Trigonal TiTaC from first principles

This crystal was derived from TiMoC (P3m1; itself made from Nb2C by substitution) by replacing Mo by Ta.

We optimised the atoms and lattice with plane-wave PBEsol in VASP, keeping the symmetry. For comparison we relaxed it with the machine-learned potential PET-OMat-S.

Computing times, on virtual CPUs of a shared server
Method | k-points | One run
PBEsol (VASP) | 14×14×7 | 1.9 min on 1 CPU
PET-OMat-S | n/a | under 1 s on 1 CPU
One run is the wall time to compute the 3-atom cell from scratch, at fixed geometry with those k-points, plus any analysis of its bands, orbitals and charges, which differs between methods.

The density of states is a broadened average over interpolated bands, and can be 20% or more from the value at the Fermi level itself. The formation energy's elemental references include diamond-cubic C. The Fermi velocity is from interpolated bands, which at times puts it 10 to 20% too low.

Formation energy (eV/atom): PBEsol gives −0.640, PET-OMat-S gives −0.637
Volume per atom (Å³): PBEsol gives 13.14, PET-OMat-S gives 13.55
Bulk modulus (GPa): PET-OMat-S gives 182
Density of states at E_F (states/eV per atom): PBEsol gives 0.97
Mean Fermi velocity (10⁵ m/s): PBEsol gives 2.7

It has no band gap in PBEsol, and the states at the Fermi level are mainly Ti d and Ta d.

At 0 K, PET-OMat-S finds no imaginary vibration in a supercell of 24 atoms.

{"space_group": "P3m1 (No. 156)", "abc_angstrom": [3.054, 3.054, 4.882], "angles": [90, 90, 120], "sites": [["C", "1a", 0, 0, 0.9945], ["Ti", "1c", 0.6667, 0.3333, 0.753], ["Ta", "1b", 0.3333, 0.6667, 0.2526]]}